Relaxed structures: HfSnPtS6

In HfSnPtS6, a fraction x of the S atoms was replaced by Se. Every composition used one cell of 9 atoms with 6 of these sites, and the atoms and the lattice relaxed.

HfSnPtS6 (P312), relaxed in BEEF-vdW (VASP):
{"group": "P312", "cell": {"a": 6.283, "c": 6.365}, "sites": [["Hf", "1a", 0, 0, 0], ["Pt", "1e", "2/3", "1/3", 0], ["S", "6l", 0.3514, 0.0204, 0.2237], ["Sn", "1c", "1/3", "2/3", 0]]}

HfSnPtS6 (P312), relaxed in vdW-DF (SIESTA):
{"group": "P312", "cell": {"a": 6.374, "c": 6.194}, "sites": [["Hf", "1a", 0, 0, 0], ["Pt", "1e", "2/3", "1/3", 0], ["S", "6l", 0.3491, 0.0218, 0.2336], ["Sn", "1c", "1/3", "2/3", 0]]}

HfSnPtSeS5 (P1), relaxed in rVV10 (our DFT code):
9
Lattice="6.3548 -0.0809 -0.0897 -3.2489 5.5653 0.0961 -0.0943 0.0627 5.9248" pbc="T T T"
Sn -0.032 3.694 0.094
S 2.137 0.085 1.444
S 2.194 3.573 1.376
Se 5.143 1.696 1.494
S 0.985 1.938 4.402
S 4.056 0.13 4.511
S 4.009 3.567 4.463
Hf 0.064 0.068 5.79
Pt 2.998 1.853 5.892

HfSnPtSeS5 (P1), relaxed in BEEF-vdW (VASP):
9
Lattice="6.3193 -0.0761 -0.0584 -3.227 5.5283 0.0639 -0.0571 0.0417 6.4399" pbc="T T T"
Sn -0.028 3.671 0.067
S 2.125 0.088 1.438
S 2.171 3.554 1.375
Se 5.11 1.701 1.502
S 1.033 1.898 4.939
S 4.072 0.113 5.047
S 4.032 3.522 4.996
Hf 0.091 0.04 6.316
Pt 3.022 1.826 6.42

HfSnPtSe3S3 (P1), relaxed in rVV10 (our DFT code):
9
Lattice="6.4219 0.0746 -0.1516 -3.1458 5.5752 -0.0919 -0.1557 -0.1984 6.0429" pbc="T T T"
Sn 0.033 3.761 -0.069
S 2.186 0.206 1.254
Se 2.351 3.706 1.382
Se -1.094 1.852 1.628
S 0.896 5.456 4.332
Se 1.047 1.646 4.364
S 4.064 3.447 4.512
Hf 6.135 -0.064 5.779
Pt 3.129 1.671 5.905

HfSnPtSe3S3 (P1), relaxed in BEEF-vdW (VASP):
9
Lattice="6.386 0.068 -0.1535 -3.1342 5.5439 -0.1195 -0.142 -0.2099 6.6024" pbc="T T T"
Sn 0.025 3.741 -0.095
S 2.18 0.208 1.254
Se 2.331 3.69 1.353
Se -1.094 1.854 1.597
Se 1.051 1.617 4.93
S 0.894 5.407 4.886
S 4.052 3.396 5.045
Hf 6.126 -0.093 6.339
Pt 3.118 1.647 6.456

HfSnPtSe3S3 (P1), relaxed in vdW-DF (SIESTA):
9
Lattice="6.5369 0.0146 -0.1232 -3.2554 5.6371 -0.0778 -0.1195 -0.1539 6.419" pbc="T T T"
Sn -0.001 3.789 -0.015
S 2.193 0.206 1.306
Se 5.389 1.854 1.457
Se 2.349 3.734 1.458
Se 1.051 1.71 4.74
S 4.149 3.47 4.843
S 4.172 -0.067 4.888
Hf 3.133 5.45 6.061
Pt 3.169 1.721 6.306

HfSnPtSe5S (P1), relaxed in rVV10 (our DFT code):
9
Lattice="6.5052 0.1052 -0.0912 -3.1616 5.6633 0.129 -0.092 0.0974 6.1209" pbc="T T T"
Sn 0.069 3.814 0.083
Se 2.196 0.134 1.46
Se 2.41 3.718 1.496
Se 5.387 1.933 1.614
S 4.164 0.258 4.558
Se 1.169 2.006 4.584
Se 4.222 3.911 4.613
Hf 6.201 0.334 5.941
Pt 3.269 2.001 6.094

HfSnPtSe5S (P1), relaxed in BEEF-vdW (VASP):
9
Lattice="6.4697 0.1029 -0.0794 -3.1456 5.6327 0.1335 -0.0726 0.098 6.7053" pbc="T T T"
Sn 0.066 3.795 0.082
Se 2.191 0.129 1.455
Se 2.388 3.691 1.504
Se 5.351 1.918 1.612
S 4.163 0.267 5.157
Se 1.187 2.005 5.191
Se 4.218 3.886 5.219
Hf 6.187 0.324 6.541
Pt 3.268 1.991 6.689

HfSnPtSe6 (P312), relaxed in rVV10 (our DFT code):
{"group": "P312", "cell": {"a": 6.609, "c": 6.16}, "sites": [["Hf", "1a", 0, 0, 0], ["Pt", "1e", "2/3", "1/3", 0], ["Se", "6l", 0.3497, 0.0216, 0.2511], ["Sn", "1c", "1/3", "2/3", 0]]}

HfSnPtSe6 (P312), relaxed in BEEF-vdW (VASP):
{"group": "P312", "cell": {"a": 6.571, "c": 6.761}, "sites": [["Hf", "1a", 0, 0, 0], ["Pt", "1e", "2/3", "1/3", 0], ["Se", "6l", 0.3504, 0.0218, 0.2274], ["Sn", "1c", "1/3", "2/3", 0]]}

HfSnPtSe6 (P312), relaxed in vdW-DF (SIESTA):
{"group": "P312", "cell": {"a": 6.684, "c": 6.581}, "sites": [["Hf", "1a", 0, 0, 0], ["Pt", "1e", "2/3", "1/3", 0], ["Se", "6l", 0.3473, 0.0218, 0.2375], ["Sn", "1c", "1/3", "2/3", 0]]}
